Relaxed structures: HfZrPtTe6

One point defect at a time was put into HfZrPtTe6: Zr vacancy; Te vacancy (site 2 of 6); Te vacancy (site 3 of 6). The perfect cell has 36 atoms. Its lattice was held, and the atoms relaxed.

A neutral Zr vacancy in HfZrPtTe6 (P3m1), 36-atom cell, relaxed in r2SCAN+D3(BJ):
{"group": "P3m1", "cell": {"a": 7.972, "c": 19.008}, "sites": [["Hf", "1a", 0, 0, 0.6598], ["Hf", "3d", 0.0006, 0.5003, 0.6601], ["Pt", "1a", 0, 0, 0.3245], ["Pt", "3d", 0.5001, 0.0002, 0.3227], ["Te", "1b", "1/3", "2/3", 0.1109], ["Te", "1b", "1/3", "2/3", 0.3957], ["Te", "1b", "1/3", "2/3", 0.7521], ["Te", "1c", "2/3", "1/3", 0.2453], ["Te", "1c", "2/3", "1/3", 0.5683], ["Te", "1c", "2/3", "1/3", 0.9242], ["Te", "3d", 0.1653, 0.3305, 0.9294], ["Te", "3d", 0.166, 0.332, 0.2516], ["Te", "3d", 0.1668, 0.3336, 0.5678], ["Te", "3d", 0.3327, 0.1664, 0.1085], ["Te", "3d", 0.3328, 0.1664, 0.7513], ["Te", "3d", 0.3359, 0.1679, 0.396], ["Zr", "3d", 0.0008, 0.5004, 0.0159]]}

A neutral Zr vacancy in HfZrPtTe6 (P3m1), 36-atom cell, relaxed in rVV10:
{"group": "P3m1", "cell": {"a": 8.088, "c": 19.066}, "sites": [["Hf", "1a", 0, 0, 0.6599], ["Hf", "3d", 0.0007, 0.5003, 0.6604], ["Pt", "1a", 0, 0, 0.3276], ["Pt", "3d", 0.5, 0.0001, 0.326], ["Te", "1b", "1/3", "2/3", 0.1082], ["Te", "1b", "1/3", "2/3", 0.4012], ["Te", "1b", "1/3", "2/3", 0.7535], ["Te", "1c", "2/3", "1/3", 0.2468], ["Te", "1c", "2/3", "1/3", 0.5674], ["Te", "1c", "2/3", "1/3", 0.9198], ["Te", "3d", 0.1646, 0.3291, 0.9253], ["Te", "3d", 0.1661, 0.3322, 0.2525], ["Te", "3d", 0.1669, 0.3338, 0.5668], ["Te", "3d", 0.3307, 0.1654, 0.1051], ["Te", "3d", 0.3326, 0.1663, 0.7524], ["Te", "3d", 0.3355, 0.1678, 0.4012], ["Zr", "3d", 0.0009, 0.5004, 0.0124]]}

A neutral Te vacancy (site 2 of 6) in HfZrPtTe6 (P3m1), 36-atom cell, relaxed in r2SCAN+D3(BJ):
{"group": "P3m1", "cell": {"a": 7.972, "c": 19.008}, "sites": [["Hf", "1c", "2/3", "1/3", 0.6636], ["Hf", "3d", 0.198, 0.3959, 0.6521], ["Pt", "1c", "2/3", "1/3", 0.3274], ["Pt", "3d", 0.1664, 0.3328, 0.3313], ["Te", "1a", 0, 0, 0.1037], ["Te", "1a", 0, 0, 0.4046], ["Te", "1b", "1/3", "2/3", 0.2589], ["Te", "1b", "1/3", "2/3", 0.5405], ["Te", "1b", "1/3", "2/3", 0.9181], ["Te", "3d", 0.0019, 0.501, 0.7532], ["Te", "3d", 0.3215, 0.1607, 0.5783], ["Te", "3d", 0.3303, 0.1651, 0.2577], ["Te", "3d", 0.3321, 0.166, 0.9176], ["Te", "3d", 0.5003, 0.0006, 0.1039], ["Te", "3d", 0.5028, 0.0056, 0.4027], ["Zr", "1c", "2/3", "1/3", 0.01], ["Zr", "3d", 0.1667, 0.3334, 0.0108]]}

A neutral Te vacancy (site 2 of 6) in HfZrPtTe6 (P3m1), 36-atom cell, relaxed in rVV10:
{"group": "P3m1", "cell": {"a": 8.088, "c": 19.066}, "sites": [["Hf", "1c", "2/3", "1/3", 0.6638], ["Hf", "3d", 0.1984, 0.3968, 0.6534], ["Pt", "1c", "2/3", "1/3", 0.3275], ["Pt", "3d", 0.1663, 0.3327, 0.3315], ["Te", "1a", 0, 0, 0.1036], ["Te", "1a", 0, 0, 0.4071], ["Te", "1b", "1/3", "2/3", 0.2573], ["Te", "1b", "1/3", "2/3", 0.5406], ["Te", "1b", "1/3", "2/3", 0.9163], ["Te", "3d", 0.0006, 0.5003, 0.7552], ["Te", "3d", 0.3207, 0.1604, 0.5782], ["Te", "3d", 0.3304, 0.1652, 0.256], ["Te", "3d", 0.3315, 0.1657, 0.9156], ["Te", "3d", 0.5004, 0.0007, 0.1037], ["Te", "3d", 0.503, 0.006, 0.405], ["Zr", "1c", "2/3", "1/3", 0.0086], ["Zr", "3d", 0.1667, 0.3334, 0.0096]]}

A neutral Te vacancy (site 3 of 6) in HfZrPtTe6 (P3m1), 36-atom cell, relaxed in r2SCAN+D3(BJ):
{"group": "P3m1", "cell": {"a": 7.972, "c": 19.008}, "sites": [["Hf", "1b", "1/3", "2/3", 0.6509], ["Hf", "3d", 0.3956, 0.1978, 0.6628], ["Pt", "1b", "1/3", "2/3", 0.3339], ["Pt", "3d", 0.3332, 0.1666, 0.331], ["Te", "1a", 0, 0, 0.2586], ["Te", "1a", 0, 0, 0.9183], ["Te", "1c", "2/3", "1/3", 0.105], ["Te", "1c", "2/3", "1/3", 0.4036], ["Te", "1c", "2/3", "1/3", 0.7736], ["Te", "3d", 0.0023, 0.5011, 0.2597], ["Te", "3d", 0.0032, 0.5016, 0.9196], ["Te", "3d", 0.161, 0.3219, 0.7362], ["Te", "3d", 0.1643, 0.3286, 0.405], ["Te", "3d", 0.1659, 0.3319, 0.1055], ["Te", "3d", 0.5012, 0.0025, 0.5611], ["Zr", "1b", "1/3", "2/3", 0.0139], ["Zr", "3d", 0.3332, 0.1666, 0.0115]]}

A neutral Te vacancy (site 3 of 6) in HfZrPtTe6 (P3m1), 36-atom cell, relaxed in rVV10:
{"group": "P3m1", "cell": {"a": 8.088, "c": 19.066}, "sites": [["Hf", "1b", "1/3", "2/3", 0.6521], ["Hf", "3d", 0.3961, 0.1981, 0.6629], ["Pt", "1b", "1/3", "2/3", 0.3349], ["Pt", "3d", 0.3333, 0.1666, 0.3316], ["Te", "1a", 0, 0, 0.2573], ["Te", "1a", 0, 0, 0.9162], ["Te", "1c", "2/3", "1/3", 0.1049], ["Te", "1c", "2/3", "1/3", 0.406], ["Te", "1c", "2/3", "1/3", 0.7747], ["Te", "3d", 0.0025, 0.5012, 0.2586], ["Te", "3d", 0.0039, 0.5019, 0.9176], ["Te", "3d", 0.1607, 0.3214, 0.7375], ["Te", "3d", 0.1638, 0.3276, 0.4078], ["Te", "3d", 0.1659, 0.3319, 0.1053], ["Te", "3d", 0.5008, 0.0015, 0.5603], ["Zr", "1b", "1/3", "2/3", 0.013], ["Zr", "3d", 0.3331, 0.1665, 0.0103]]}
